Crystal record: MgHgCd3S5 (R3m)

MgHgCd3S5 was built from MgHgZn3S5 (R3m; itself made from ZnS by substitution) by replacing Zn by Cd.

We optimised the atoms and lattice with plane-wave PBEsol in VASP, keeping the symmetry. We then ran r2SCAN (VASP) on the result. For comparison we relaxed it with the machine-learned potential PET-OMat-S.

Computing times, on virtual CPUs of a shared server
Method | k-points | One run
PBEsol (VASP) | 9×9×9 | 2.2 min on 6 CPUs
r2SCAN (VASP) | 9×9×9 | 12 min on 8 CPUs
PET-OMat-S | n/a | under 1 s on 1 CPU
One run is the wall time to compute the 10-atom cell from scratch, at fixed geometry with those k-points, plus any analysis of its bands, orbitals and charges, which differs between methods.

Spin-orbit coupling is left out of the properties listed below, though the crystal holds Hg. The formation energy's elemental references include the S8 molecule.

Trigonal, R3m (No. 160, hexagonal axes), with a = 4.113 Å, c = 50.205 Å
Mg 3a (0, 0, 0.9996)
S 3a (0, 0, 0.0483), 3a (0, 0, 0.4490), 3a (0, 0, 0.8495), 3a (0, 0, 0.2513), 3a (0, 0, 0.6521)
Cd 3a (0, 0, 0.3987), 3a (0, 0, 0.7992), 3a (0, 0, 0.6017)
Hg 3a (0, 0, 0.2006)

Mg has 4 S at 2.44 to 2.48 Å; Cd has 4 S at 2.52 to 2.53 Å; Hg has 4 S at 2.54 Å.

At 0 K, PET-OMat-S finds no imaginary vibration in a supercell of 40 atoms.

Property | Method and value
Band gap (eV) | PBEsol gives 0.66, r2SCAN gives 1.13
Formation energy (eV/atom) | PBEsol gives −0.686, PET-OMat-S gives −0.693
Volume per atom (Å³) | PBEsol gives 24.51, PET-OMat-S gives 25.69
Bulk modulus (GPa) | PET-OMat-S gives 53
Harmonic-mean electron mass (m_e) | PBEsol gives 0.103, r2SCAN gives 0.149
Harmonic-mean hole mass (m_e) | PBEsol gives 0.27, r2SCAN gives 0.37

In PBEsol the gap is direct; the valence edge is mainly S p; the conduction edge is mainly S s, Hg s and Cd s.